Relaxed structures: Zr3Nb2N5

One point defect at a time was put into Zr3Nb2N5: Nb-on-Zr antisite (site 1 of 2); H interstitial. The perfect cell has 30 atoms. Its lattice was held, and the atoms relaxed.

Zr3Nb2N5 (C2/m), relaxed in PBEsol:
{"group": "C2/m", "cell": {"a": 10.529, "b": 3.172, "c": 7.734, "beta": 119.31}, "sites": [["N", "2c", 0, 0, 0.5], ["N", "4i", 0.0989, 0.5, 0.8991], ["N", "4i", 0.202, 0, 0.298], ["Nb", "4i", 0.2031, 0, 0.8103], ["Zr", "2a", 0, 0, 0], ["Zr", "4i", 0.099, 0.5, 0.4021]]}

A neutral Nb-on-Zr antisite (site 1 of 2) in Zr3Nb2N5 (C2/m), 30-atom cell, relaxed in r2SCAN:
30
Lattice="5.3379 -4.7887 0.0341 5.3379 4.7887 0.0341 -3.8383 0 6.7541" pbc="T T T"
Zr 5.337 -1.598 0.048
Zr 0.048 0 0.024
Zr 5.337 1.598 0.048
N 3.858 -3.157 0.679
N 3.858 3.157 0.679
N 3.99 0 0.798
Nb 2.435 -1.449 1.279
Nb 7.781 0 1.297
Nb 2.435 1.449 1.279
N 6.347 -1.595 2.059
N 0.895 0 2.066
N 6.347 1.595 2.059
Zr 4.839 -3.162 2.757
Zr 4.839 3.162 2.757
Nb 4.865 0 2.946
N 3.397 -1.622 3.392
N -1.899 0 3.389
N 3.397 1.622 3.392
Zr 1.978 -3.207 4.042
Zr 2.004 0 3.985
Zr 1.978 3.207 4.042
N 0.478 -1.607 4.767
N 5.987 0 4.835
N 0.478 1.607 4.767
Nb 4.415 -1.43 5.45
Nb 4.415 1.43 5.45
Nb -0.995 0 5.59
N 2.967 -3.109 6.086
N 2.868 0 6.083
N 2.967 3.109 6.086

A neutral Nb-on-Zr antisite (site 1 of 2) in Zr3Nb2N5 (C2/m), 30-atom cell, relaxed in PBEsol:
30
Lattice="5.2644 -4.7586 0.0166 5.2644 4.7586 0.0166 -3.8074 0 6.7321" pbc="T T T"
Zr 5.259 -1.573 0.034
Zr 5.259 1.573 0.034
N 3.821 -3.167 0.683
N 3.855 0 0.733
N 3.821 3.167 0.683
Nb 2.405 -1.538 1.283
Nb 7.651 0 1.311
Nb 2.405 1.538 1.283
N 6.259 -1.588 2.029
N 0.962 0 2.024
N 6.259 1.588 2.029
Zr 4.772 -3.149 2.722
Zr 4.772 3.149 2.722
Nb 4.805 0 2.785
N 3.362 -1.581 3.37
N -1.894 0 3.365
N 3.362 1.581 3.37
Zr 1.929 -3.187 4.035
Zr 1.965 0 4.018
Zr 1.929 3.187 4.035
N 0.463 -1.588 4.737
N 0.463 1.588 4.737
N 5.754 0 4.758
Nb 4.325 -1.542 5.454
Nb -0.966 0 5.462
Nb 4.325 1.542 5.454
N 2.892 -3.138 6.065
N 2.871 0 6.07
N 2.892 3.138 6.065
Zr -3.784 0 6.729

A neutral H interstitial in Zr3Nb2N5 (C2/m), 30-atom cell, relaxed in r2SCAN:
31
Lattice="5.3379 -4.7887 0.0341 5.3379 4.7887 0.0341 -3.8383 0 6.7541" pbc="T T T"
Zr 5.346 -1.596 0.034
Zr 0.029 0.015 0.005
Zr 5.367 1.581 0.039
N 3.938 3.192 0.724
N 3.948 -3.181 0.762
N 3.948 -0.011 0.762
Nb 2.446 -1.596 1.204
Nb 2.461 1.581 1.221
Nb 7.799 0.015 1.255
N 6.434 -1.596 1.941
N 0.989 -0.001 2.031
N 6.327 1.597 2.065
Zr 4.852 -3.146 2.792
Zr 4.852 -0.047 2.792
Zr 4.813 3.192 2.778
N 3.289 -1.596 3.323
N 3.417 -4.784 3.418
N 3.417 1.592 3.418
H 5.346 -1.596 3.827
Zr 1.993 -3.21 4.027
Zr 1.993 0.018 4.027
Zr 1.93 3.192 4.048
N 0.495 -1.596 4.754
N 0.511 1.459 4.845
N 5.849 0.137 4.879
Nb 4.418 -1.596 5.591
Nb -0.959 -0.033 5.582
Nb 4.378 1.629 5.616
N 2.932 -3.185 6.055
N 2.932 -0.007 6.055
N 2.866 3.192 6.057

A neutral H interstitial in Zr3Nb2N5 (C2/m), 30-atom cell, relaxed in PBEsol:
31
Lattice="5.2644 -4.7586 0.0166 5.2644 4.7586 0.0166 -3.8074 0 6.7321" pbc="T T T"
Zr 0.021 0.011 0.006
Zr 5.285 1.575 0.023
N 3.857 -3.163 0.717
N 3.857 -0.009 0.717
N 3.846 3.172 0.667
Nb 2.393 -1.586 1.235
Nb 7.68 0.008 1.284
Nb 2.416 1.578 1.267
N 6.328 -1.586 1.94
N 0.986 0.003 2.021
N 6.25 1.583 2.038
Zr 4.779 -3.145 2.74
Zr 4.779 -0.027 2.74
Zr 4.758 3.172 2.718
N 3.243 -1.586 3.3
N -1.903 0.005 3.377
N 3.362 1.581 3.393
H 5.247 -1.586 3.794
Zr 1.947 -3.182 4.029
Zr 1.947 0.009 4.029
Zr 1.915 3.172 4.039
N 0.47 -1.586 4.724
N 5.742 0.12 4.82
N 0.477 1.466 4.803
Nb 4.351 -1.586 5.471
Nb -0.957 -0.049 5.501
Nb 4.308 1.635 5.518
N 2.907 -3.167 6.048
N 2.907 -0.005 6.048
N 2.826 3.172 6.046
Zr 1.463 -1.586 6.748
